Relaxed structures: InGaSb2

A uniaxial stress strained InGaSb2 along [1-100]. Positive strain is tensile. The atoms and the rest of the lattice relaxed, so that the only stress is the imposed one.

InGaSb2 (P3m1), -3% uniaxial strain along [1-100], relaxed in PBE (VASP):
{"group": "Cm", "cell": {"a": 7.616, "b": 4.583, "c": 7.507, "beta": 90.1}, "sites": [["Ga", "2a", 0.4995, 0.5, 0.5029], ["In", "2a", 0.1664, 0.5, 0.0062], ["Sb", "2a", 0.0055, 0, 0.8624], ["Sb", "2a", 0.162, 0.5, 0.3884]]}

InGaSb2 (P3m1), -1.5% uniaxial strain along [1-100], relaxed in PBE (VASP):
{"group": "Cm", "cell": {"a": 7.733, "b": 4.556, "c": 7.494, "beta": 90.05}, "sites": [["Ga", "2a", 0.4997, 0.5, 0.5027], ["In", "2a", 0.1665, 0.5, 0.0056], ["Sb", "2a", 0.0026, 0, 0.8631], ["Sb", "2a", 0.1644, 0.5, 0.3886]]}

InGaSb2 (P3m1), +1.5% uniaxial strain along [1-100], relaxed in PBE (VASP):
{"group": "Cm", "cell": {"a": 7.969, "b": 4.512, "c": 7.459, "beta": 90.04}, "sites": [["Ga", "2a", 0.4992, 0.5, 0.5017], ["In", "2a", 0.3338, 0, 0.0043], ["Sb", "2a", 0.0027, 0, 0.8643], ["Sb", "2a", 0.331, 0, 0.3896]]}

InGaSb2 (P3m1), +3% uniaxial strain along [1-100], relaxed in PBE (VASP):
{"group": "Cm", "cell": {"a": 8.087, "b": 4.487, "c": 7.441, "beta": 90.08}, "sites": [["Ga", "2a", 0.4994, 0.5, 0.501], ["In", "2a", 0.3331, 0, 0.0039], ["Sb", "2a", 0.005, 0, 0.8648], ["Sb", "2a", 0.3292, 0, 0.3903]]}

InGaSb2 (P3m1), +3% uniaxial strain along [1-100], other dimensions held, relaxed in PBE (VASP):
{"group": "Cm", "cell": {"a": 8.087, "b": 4.533, "c": 7.476, "beta": 90.0}, "sites": [["Ga", "2a", 0.4991, 0.5, 0.4987], ["In", "2a", 0.3335, 0, 0.9965], ["Sb", "2a", 0.0038, 0, 0.1349], ["Sb", "2a", 0.3302, 0, 0.6099]]}
